Computed properties of Pt3S2Se4 (Cm)

Pt3S2Se4 was built from Pt3S2Se4 (C2/m; itself made from PtSe2 by substitution) by rearranging the S and Se atoms into a pattern of space group Cm.

The geometry is from PBE+D3(BJ) (VASP, 450 eV cutoff) under symmetry constraints.

Computing times, on virtual CPUs of a shared server
Method | k-points | One run
PBE+D3(BJ) (VASP) | 10×10×4 | 4 min on 2 CPUs
r2SCAN+rVV10 (VASP) | 10×10×4 | 3.7 min on 8 CPUs
One run is the wall time to compute the 9-atom cell from scratch, at fixed geometry with those k-points, plus any analysis of its bands, orbitals and charges, which differs between methods.

The density of states is a broadened average over interpolated bands, and can be 20% or more from the value at the Fermi level itself. The orbitals' densities at the program's own Fermi level add up to more than the PBE+D3(BJ) density of states. Two such values in three are over 10% too low, and some by half. The formation energy's elemental references include the S8 molecule. The k-mesh alone can make changes of about 3% in the density of states, so its trend here is hardly resolved. In PBE+D3(BJ) another ordering, of space group C2/m, lies 2 meV/atom lower.

The crystal is monoclinic (Cm). Its primitive cell in JSON:
{"lattice_angstrom": [[5.72, -1.8529, 0.5142], [5.7193, 1.8552, 0.513], [-1.0814, 0.0023, 7.9249]], "species": ["S", "S", "Se", "Se", "Se", "Se", "Pt", "Pt", "Pt"], "fractional": [[0.0196, 0.0196, 0.8114], [0.3549, 0.3549, 0.482], [0.9621, 0.9621, 0.2074], [0.6238, 0.6238, 0.5464], [0.6966, 0.6966, 0.1402], [0.2906, 0.2906, 0.8735], [0.8271, 0.8271, 0.6729], [0.1628, 0.1628, 0.3454], [0.4936, 0.4936, 0.0029]]}

Property | PBE+D3(BJ)
Formation energy (eV/atom) | −0.399
Volume per atom (Å³) | 18.90
Density of states at E_F (states/eV per atom) | 0.17

It has no band gap in PBE+D3(BJ), and the states at the Fermi level are mainly Pt d and Se p. The tight-binding model GFN1-xTB has no result, as its cell changes shape by over a third as it relaxes.